Crystal record: MnCo6Ga6 (Immm)

MnCo6Ga6 was built from MnFe6Ga6 (Immm) by replacing Fe by Co.

We optimised the atoms and lattice with plane-wave r2SCAN in VASP, keeping the symmetry. For comparison we relaxed it with PBEsol (GPAW) and the machine-learned potential PET-OMat-S.

Computing times, on virtual CPUs of a shared Intel Xeon server
Method | k-points | One run
r2SCAN (VASP) | 7×7×7 | not given
r2SCAN (GPAW) | 7×7×7 | 15 min on 8 CPUs
PBEsol (GPAW) | 7×7×7 | 4.6 min on 8 CPUs
PET-OMat-S | n/a | under 1 s on 1 CPU
PBEsol+DMFT (w2dynamics) | 8×8×8 | not given
One run is the wall time to compute the 13-atom cell from scratch, at fixed geometry with those k-points, plus any analysis of its bands, orbitals and charges, which differs between methods. DMFT's k-points and times are for primitive cells, which can have fewer atoms, and one run covers its bands and all the iterations of its loop.

r2SCAN tends to overstate a metal's moments. The formation energy's elemental references include antiferromagnetic fcc Mn. The density of states is a broadened average over interpolated bands, and can be 20% or more from the value at the Fermi level itself. The spins were started parallel, and another order may lie lower.

The crystal is orthorhombic (Immm). Its primitive cell in extended XYZ format, in Å:
13
Lattice="-2.4463 4.1378 4.2278 2.4463 -4.1378 4.2278 2.4463 4.1378 -4.2278" pbc="T T T"
Mn 0 0 0
Co 0 2.134 4.228
Co 2.446 2.003 0
Co 1.223 2.069 2.114
Co 1.223 2.069 -2.114
Co -1.223 2.069 2.114
Co 1.223 -2.069 2.114
Ga 0 2.755 0
Ga 0 5.52 0
Ga 0 0 2.863
Ga 0 0 5.592
Ga 2.446 0 1.474
Ga 0 4.138 2.753

Property | r2SCAN | PBEsol | PET-OMat-S
Formation energy (eV/atom) | −0.174 | −0.174 | −0.165
Spin moment per atom (μB) | 1.00 | 0.61 | n/a
Volume per atom (Å³) | 13.17 | 12.77 | 13.11
Bulk modulus (GPa) | n/a | n/a | 115
Density of states within 0.4 eV of E_F (states/eV per atom) | 0.61 | 1.05 | n/a

It has no band gap in r2SCAN, and the states at the Fermi level are mainly Co d. Dynamical mean-field theory (PBEsol+DMFT in w2dynamics; U = 7.3 eV and J = 0.88 eV on Co d; U = 6 eV and J = 0.76 eV on Mn d) describes the paramagnet at 600 K. Such results depend on U and J. The paramagnet is a metal whose carriers scatter off the localised d electrons of Mn, so no mass enhancement is given. It has unscreened d moments of up to 3.7 μB.

At 0 K, PET-OMat-S finds no imaginary vibration at the zone centre.